Crystal record: LaInSe2 (Pmn21)

LaInSe2 was built from LaGaSe2 (Pmn21) by replacing Ga by In.

How was it computed?
Our DFT code relaxed the cell in PBEsol, with our DFT code's soft PAW datasets, plane waves to 420 eV, Gaussian smearing of 0.02 eV. That geometry also served for the hybrid RS-DDH+SOC (our DFT code). A copy was also relaxed with the hybrid HSE06 (our DFT code) and the machine-learned potential PET-OMat-S.

Computing times, on virtual CPUs of a shared AMD EPYC server
Method | k-points | One run
PBEsol (our DFT code) | 6×4×5 | 52 s on 1 CPU
r2SCAN (our DFT code) | 6×4×5 | 90 s on 1 CPU
TM (VASP) | 6×4×5 | not given
RS-DDH+SOC (our DFT code) | 4×2×3 | 2.8 min on 4 CPUs
HSE06 (our DFT code) | 4×2×3 | 1.7 min on 1 CPU
PET-OMat-S | n/a | under 1 s on 1 CPU
One run is the wall time to compute the 8-atom cell from scratch, at fixed geometry with those k-points, plus any analysis of its bands, orbitals and charges, which differs between methods. One run of RS-DDH+SOC (our DFT code) leaves out the run for its permittivity. Semilocal runs correct the energies, forces and stresses of HSE06 (our DFT code) for a coarse k-mesh, and a single run's time leaves them out.

RS-DDH is a range-separated dielectric-dependent hybrid on PBE, with a quarter of exact exchange within the Thomas-Fermi range and a share 1/ε∞ beyond it. By the cell's electronic permittivity in r2SCAN, 1/ε∞ is 8.7%. The HSE06 k-mesh is coarse, which can put its gap about 0.05 eV off.

Where are the atoms?
The crystal is orthorhombic (Pmn21). Its primitive cell in extended XYZ format, in Å:
8
Lattice="4.4069 0 0 0 7.8461 0 0 0 5.9783" pbc="T T T"
In 0 5.387 5.206
In 2.203 2.459 2.217
Se 0 0.531 2.99
Se 2.203 7.315 0.001
Se 0 4.473 1.71
Se 2.203 3.373 4.699
La 0 1.56 5.935
La 2.203 6.286 2.946

What does the calculation predict?
Property | Method and value
Band gap (eV) | PBEsol gives 1.15, HSE06 gives 1.67, RS-DDH+SOC gives 1.54
Formation energy (eV/atom) | PBEsol gives −1.357, HSE06 gives −1.521, PET-OMat-S gives −1.361
Volume per atom (Å³) | PBEsol gives 25.84, HSE06 gives 26.89, PET-OMat-S gives 27.36
Bulk modulus (GPa) | PBEsol gives 59, HSE06 gives 52, PET-OMat-S gives 46
Harmonic-mean electron mass (m_e) | PBEsol gives 0.497, HSE06 gives 1.792
Harmonic-mean hole mass (m_e) | PBEsol gives 0.27, HSE06 gives 0.28

In PBEsol the gap is direct; the valence edge is mainly Se p and In s.

What is known of its stability?
At 0 K, PBEsol finds no imaginary vibration at the zone centre.